Monoclinic W4CuAgGa2 from first principles

W4CuAgGa2 was modelled from V2CuGa (P21/m) by replacing 50% of the Cu by Ag in an ordered pattern, then replacing V by W.

How was it computed?
We optimised the atoms and lattice with plane-wave r2SCAN in our DFT code, keeping the symmetry. For comparison we relaxed it with PBEsol (our DFT code) and the machine-learned potential PET-OMat-S.

Computing times, on virtual CPUs of a shared Intel Xeon server
Method | k-points | One run
r2SCAN (our DFT code) | 8×11×4 | 5.5 min on 1 CPU
r2SCAN (VASP) | 8×11×4 | not given
PBEsol (our DFT code) | 8×11×4 | 3.5 min on 1 CPU
r2SCAN (our DFT code, second run) | 8×11×4 | 3.2 min on 1 CPU
HSE06 (our DFT code) | 7×9×3 | 2.6 min on 4 CPUs
PET-OMat-S | n/a | under 1 s on 1 CPU
One run is the wall time to compute the 8-atom cell from scratch, at fixed geometry with those k-points, plus any analysis of its bands, orbitals and charges, which differs between methods.

The density of states is a broadened average over interpolated bands, and can be 20% or more from the value at the Fermi level itself.

Where are the atoms?
The crystal is monoclinic, Pm (No. 6), with a = 4.381 Å, b = 3.176 Å, c = 8.905 Å, β = 91.6°. Its sites are W 1b (0.001, 1/2, 0.121), 1a (0.990, 0, 0.872), 1b (0.489, 1/2, 0.870), 1a (0.501, 0, 0.119); Ag 1b (0.587, 1/2, 0.392); Cu 1a (0.410, 0, 0.626); Ga 1b (0.937, 1/2, 0.633), 1a (0.086, 0, 0.368).

What does the calculation predict?
Property | r2SCAN | PBEsol | PET-OMat-S
Formation energy (eV/atom) | 0.196 | 0.151 | 0.172
Volume per atom (Å³) | 15.48 | 15.29 | 15.90
Bulk modulus (GPa) | n/a | n/a | 157
Density of states at E_F (states/eV per atom) | 0.41 | 0.44 | n/a

It has no band gap in r2SCAN, and the states at the Fermi level are mainly W d. It has none in HSE06 either.

What is known of its stability?
At 0 K, PET-OMat-S finds no imaginary vibration in a supercell of 64 atoms. In r2SCAN it is unstable against its elements.